Relaxed structures: Ga7N2P3As2

In Ga7N2P3As2, every Ga atom was replaced by Al or In. Each began in the structure of Ga7N2P3As2, and the atoms and the lattice relaxed within its symmetry.

Ga7N2P3As2 (Imm2), relaxed in rSCAN (VASP):
{"group": "Imm2", "cell": {"a": 3.722, "b": 3.724, "c": 36.383}, "sites": [["As", "2b", 0, 0.5, 0.545], ["As", "2b", 0, 0.5, 0.6797], ["Ga", "2a", 0, 0, 0.0042], ["Ga", "2a", 0, 0, 0.1389], ["Ga", "2a", 0, 0, 0.2735], ["Ga", "2a", 0, 0, 0.427], ["Ga", "2a", 0, 0, 0.586], ["Ga", "2a", 0, 0, 0.7203], ["Ga", "2a", 0, 0, 0.8498], ["N", "2b", 0, 0.5, 0.1124], ["N", "2b", 0, 0.5, 0.2472], ["P", "2b", 0, 0.5, 0.3885], ["P", "2b", 0, 0.5, 0.8117], ["P", "2b", 0, 0.5, 0.9657]]}

Ga7N2P3As2 (Imm2), relaxed in PW91 (SIESTA):
{"group": "Imm2", "cell": {"a": 3.786, "b": 3.787, "c": 37.129}, "sites": [["As", "2b", 0, 0.5, 0.8201], ["As", "2b", 0, 0.5, 0.9557], ["Ga", "2a", 0, 0, 0.1498], ["Ga", "2a", 0, 0, 0.2792], ["Ga", "2a", 0, 0, 0.4146], ["Ga", "2a", 0, 0, 0.5732], ["Ga", "2a", 0, 0, 0.7258], ["Ga", "2a", 0, 0, 0.8609], ["Ga", "2a", 0, 0, 0.9966], ["N", "2b", 0, 0.5, 0.2522], ["N", "2b", 0, 0.5, 0.3879], ["P", "2b", 0, 0.5, 0.1115], ["P", "2b", 0, 0.5, 0.5349], ["P", "2b", 0, 0.5, 0.6877]]}

Al7N2P3As2 (Imm2), relaxed in PW91 (SIESTA):
{"group": "Imm2", "cell": {"a": 3.75, "b": 3.751, "c": 36.217}, "sites": [["Al", "2b", 0, 0.5, 0.1523], ["Al", "2b", 0, 0.5, 0.2784], ["Al", "2b", 0, 0.5, 0.4099], ["Al", "2b", 0, 0.5, 0.5731], ["Al", "2b", 0, 0.5, 0.7306], ["Al", "2b", 0, 0.5, 0.8619], ["Al", "2b", 0, 0.5, 0.9939], ["As", "2a", 0, 0, 0.8201], ["As", "2a", 0, 0, 0.952], ["N", "2a", 0, 0, 0.2541], ["N", "2a", 0, 0, 0.3861], ["P", "2a", 0, 0, 0.1127], ["P", "2a", 0, 0, 0.5335], ["P", "2a", 0, 0, 0.6915]]}

In7N2P3As2 (Imm2), relaxed in rSCAN (VASP):
{"group": "Imm2", "cell": {"a": 4.042, "b": 4.045, "c": 39.506}, "sites": [["As", "2a", 0, 0, 0.8202], ["As", "2a", 0, 0, 0.9551], ["In", "2b", 0, 0.5, 0.1501], ["In", "2b", 0, 0.5, 0.2794], ["In", "2b", 0, 0.5, 0.4141], ["In", "2b", 0, 0.5, 0.573], ["In", "2b", 0, 0.5, 0.7265], ["In", "2b", 0, 0.5, 0.8609], ["In", "2b", 0, 0.5, 0.9959], ["N", "2a", 0, 0, 0.2528], ["N", "2a", 0, 0, 0.3877], ["P", "2a", 0, 0, 0.1115], ["P", "2a", 0, 0, 0.5345], ["P", "2a", 0, 0, 0.6883]]}

In7N2P3As2 (Imm2), relaxed in PW91 (SIESTA):
{"group": "Imm2", "cell": {"a": 4.105, "b": 4.107, "c": 40.281}, "sites": [["As", "2a", 0, 0, 0.8202], ["As", "2a", 0, 0, 0.9557], ["In", "2b", 0, 0.5, 0.1497], ["In", "2b", 0, 0.5, 0.2795], ["In", "2b", 0, 0.5, 0.4148], ["In", "2b", 0, 0.5, 0.573], ["In", "2b", 0, 0.5, 0.7258], ["In", "2b", 0, 0.5, 0.8608], ["In", "2b", 0, 0.5, 0.9963], ["N", "2a", 0, 0, 0.2525], ["N", "2a", 0, 0, 0.3879], ["P", "2a", 0, 0, 0.1113], ["P", "2a", 0, 0, 0.5347], ["P", "2a", 0, 0, 0.6877]]}

Al7N2P3As2 (Imm2), held on the lattice of Ga7N2P3As2, relaxed in PBEsol (VASP):
{"group": "Imm2", "cell": {"a": 3.716, "b": 3.717, "c": 36.321}, "sites": [["Al", "2b", 0, 0.5, 0.1526], ["Al", "2b", 0, 0.5, 0.2782], ["Al", "2b", 0, 0.5, 0.4092], ["Al", "2b", 0, 0.5, 0.5731], ["Al", "2b", 0, 0.5, 0.7314], ["Al", "2b", 0, 0.5, 0.8621], ["Al", "2b", 0, 0.5, 0.9935], ["As", "2a", 0, 0, 0.8202], ["As", "2a", 0, 0, 0.9515], ["N", "2a", 0, 0, 0.2544], ["N", "2a", 0, 0, 0.3859], ["P", "2a", 0, 0, 0.1128], ["P", "2a", 0, 0, 0.5333], ["P", "2a", 0, 0, 0.692]]}

Al7N2P3As2 (Imm2), held on the lattice of Ga7N2P3As2, relaxed in PW91 (SIESTA):
{"group": "Imm2", "cell": {"a": 3.786, "b": 3.787, "c": 37.126}, "sites": [["Al", "2b", 0, 0.5, 0.1518], ["Al", "2b", 0, 0.5, 0.2787], ["Al", "2b", 0, 0.5, 0.411], ["Al", "2b", 0, 0.5, 0.5731], ["Al", "2b", 0, 0.5, 0.7296], ["Al", "2b", 0, 0.5, 0.8615], ["Al", "2b", 0, 0.5, 0.9943], ["As", "2a", 0, 0, 0.8201], ["As", "2a", 0, 0, 0.9527], ["N", "2a", 0, 0, 0.2538], ["N", "2a", 0, 0, 0.3865], ["P", "2a", 0, 0, 0.1124], ["P", "2a", 0, 0, 0.5337], ["P", "2a", 0, 0, 0.6907]]}
